Relaxed structures: CuGe

Films of CuGe were cut with (10-10) or (11-20) faces. Each has the bulk's composition, and bare surfaces. The in-plane lattice was held at the bulk's, and all atoms relaxed.

The (10-10) surface of CuGe (P63/mmc), 13.1 Å film, relaxed in r2SCAN:
16
Lattice="3.7956 0 0 0 4.8921 0 0 0 25.005" pbc="T T F"
Ge 0 1.223 6.754
Cu 1.898 0.007 7.684
Cu 1.898 2.439 7.684
Ge 0 3.669 8.543
Ge 1.898 1.223 9.849
Cu 0 2.46 10.861
Cu 0 4.878 10.861
Ge 1.898 3.669 11.952
Ge 0 1.223 13.053
Cu 1.898 0.014 14.144
Cu 1.898 2.432 14.144
Ge 0 3.669 15.156
Ge 1.898 1.223 16.462
Cu 0 2.453 17.32
Cu 0 4.885 17.32
Ge 1.898 3.669 18.251

The (10-10) surface of CuGe (P63/mmc), 13.1 Å film, relaxed in PBEsol:
16
Lattice="3.7805 0 0 0 4.8647 0 0 0 25.005" pbc="T T F"
Ge 0 1.216 6.774
Cu 1.89 0 7.68
Cu 1.89 2.433 7.68
Ge 0 3.648 8.59
Ge 1.89 1.216 9.839
Cu 0 2.445 10.865
Cu 0 4.852 10.865
Ge 1.89 3.648 11.961
Ge 0 1.216 13.044
Cu 1.89 0.013 14.14
Cu 1.89 2.419 14.14
Ge 0 3.648 15.166
Ge 1.89 1.216 16.415
Cu 0 0 17.325
Cu 0 2.432 17.325
Ge 1.89 3.648 18.231

The (11-20) surface of CuGe (P63/mmc), 11.3 Å film, relaxed in r2SCAN:
24
Lattice="4.8921 0 0 0 6.5742 0 0 0 22.4514" pbc="T T F"
Ge 3.669 1.126 6.563
Cu 0 3.287 6.606
Cu 2.446 3.287 6.606
Ge 1.223 5.449 6.563
Ge 1.223 2.131 8.344
Ge 3.669 4.444 8.344
Cu 0 0 8.429
Cu 2.446 0 8.429
Cu 0 3.287 10.237
Cu 2.446 3.287 10.237
Ge 3.669 1.086 10.313
Ge 1.223 5.488 10.313
Ge 1.223 2.201 12.138
Ge 3.669 4.373 12.138
Cu 0 0 12.215
Cu 2.446 0 12.215
Cu 0 3.287 14.022
Cu 2.446 3.287 14.022
Ge 3.669 1.157 14.107
Ge 1.223 5.418 14.107
Cu 0 0 15.846
Cu 2.446 0 15.846
Ge 1.223 2.161 15.888
Ge 3.669 4.413 15.888

The (11-20) surface of CuGe (P63/mmc), 11.3 Å film, relaxed in PBEsol:
24
Lattice="4.8647 0 0 0 6.5481 0 0 0 22.4514" pbc="T T F"
Ge 3.648 1.109 6.574
Cu 0 3.274 6.597
Cu 2.432 3.274 6.597
Ge 1.216 5.439 6.574
Cu 0 0 8.446
Cu 2.432 0 8.446
Ge 1.216 2.133 8.353
Ge 3.648 4.415 8.353
Cu 0 3.274 10.238
Cu 2.432 3.274 10.238
Ge 3.648 1.085 10.32
Ge 1.216 5.463 10.32
Ge 1.216 2.189 12.131
Ge 3.648 4.359 12.131
Cu 0 0 12.213
Cu 2.432 0 12.213
Cu 0 3.274 14.006
Cu 2.432 3.274 14.006
Ge 3.648 1.141 14.098
Ge 1.216 5.407 14.098
Cu 0 0 15.855
Cu 2.432 0 15.855
Ge 1.216 2.165 15.878
Ge 3.648 4.383 15.878
